Tetragonal LaFe2As2 from first principles

LaFe2As2 was built from CaFe2As2 (I4/mmm) by replacing Ca by La.

Method
PBEsol: plane-wave DFT (our DFT code), gave the structure
MACE-MPA-0: machine-learned potential, relaxed for itself
LAK: meta-GGA DFT (VASP), at the PBEsol geometry

Computing times, on virtual CPUs of a shared Intel Xeon (Granite Rapids) server
Method | k-points | One run
PBEsol (our DFT code) | 11×11×11 | 21 s on 1 CPU
LAK (VASP) | 11×11×11 | not given
MACE-MPA-0 | n/a | under 1 s on 1 CPU
One run is the wall time to compute the 5-atom cell from scratch, at fixed geometry with those k-points, plus any analysis of its bands, orbitals and charges, which differs between methods.

The properties listed below are for a state with no moment on Fe. The density of states is a broadened average over interpolated bands, and can be 20% or more from the value at the Fermi level itself.

Structure
The crystal is tetragonal, I4/mmm (No. 139), with a = 3.950 Å, c = 10.682 Å. Its sites are La 2b (0, 0, 1/2); Fe 4d (0, 1/2, 1/4); As 4e (0, 0, 0.1417).

Properties
Property | PBEsol | MACE-MPA-0 | LAK
Formation energy (eV/atom) | −0.735 | −0.668 | n/a
Volume per atom (Å³) | 16.67 | 17.44 | n/a
Bulk modulus (GPa) | 115 | 122 | n/a
Density of states at E_F (states/eV per atom) | 0.73 | n/a | 0.62
Shear modulus (GPa) | 63 | 43 | n/a
Debye temperature from elasticity (K) | 365 | 307 | n/a
Highest phonon at Γ (cm⁻¹) | 329 | 287 | n/a

It has no band gap in PBEsol, and the states at the Fermi level are mainly Fe d.

Experiment
The measured lattice constant a is 3.9376 Å at 295 K (Iyo et al., 2019), while PBEsol gives 3.950 Å. The measured lattice constant c is 11.7317 Å at 295 K (Iyo et al., 2019), while PBEsol gives 10.682 Å. The measured volume per atom is 18.19 Å³ at 295 K (Iyo et al., 2019), while PBEsol gives 16.67 Å³.

Stability
At 0 K, PBEsol finds no imaginary vibration at the zone centre.